NbOSe (Cmmm)

The starting structure is that of VO2 (P4_2/mnm), with V replaced by Nb and half of the O replaced by Se in one ordered arrangement.

VASP relaxed the cell in PBE, with PBE PAW potentials (O, Se, Nb_sv), a 520 eV cutoff, Gaussian smearing of 0.1 eV. That geometry also served for r2SCAN (VASP). A copy was also relaxed with the machine-learned potential SevenNet-0.

Computing times, on virtual CPUs of a shared server
Method | k-points | One run
PBE (VASP) | 7×7×11 | 2.3 min on 1 CPU
r2SCAN (VASP) | 7×7×11 | 4.1 min on 2 CPUs
SevenNet-0 | n/a | under 1 s on 1 CPU
One run is the wall time to compute the 6-atom cell from scratch, at fixed geometry with those k-points, plus any analysis of its bands, orbitals and charges, which differs between methods.

A machine-learned potential finds that this structure, once disturbed, distorts and gains at least 72 meV per atom. The density of states is a broadened average over interpolated bands, and can be 20% or more from the value at the Fermi level itself.

data_NbOSe
_symmetry_space_group_name_H-M 'Cmmm'
_symmetry_Int_Tables_number 65
_cell_length_a 6.774
_cell_length_b 9.187
_cell_length_c 3.246
_cell_angle_alpha 90
_cell_angle_beta 90
_cell_angle_gamma 90
loop_
_atom_site_label
_atom_site_fract_x
_atom_site_fract_y
_atom_site_fract_z
O1 0.1881 0 0.5
Se1 0 0.2835 0
Nb1 0 0 0
Nb2 0 0.5 0.5

Property | PBE | SevenNet-0 | r2SCAN
Formation energy (eV/atom) | −1.497 | −1.535 | n/a
Volume per atom (Å³) | 16.83 | 16.85 | n/a
Bulk modulus (GPa) | n/a | 128 | n/a
Density of states at E_F (states/eV per atom) | 0.55 | n/a | 0.48

It has no band gap in PBE, and the states at the Fermi level are mainly Nb d.

At 0 K, SevenNet-0 finds it unstable, with imaginary vibration at the zone centre (down to 127i cm⁻¹).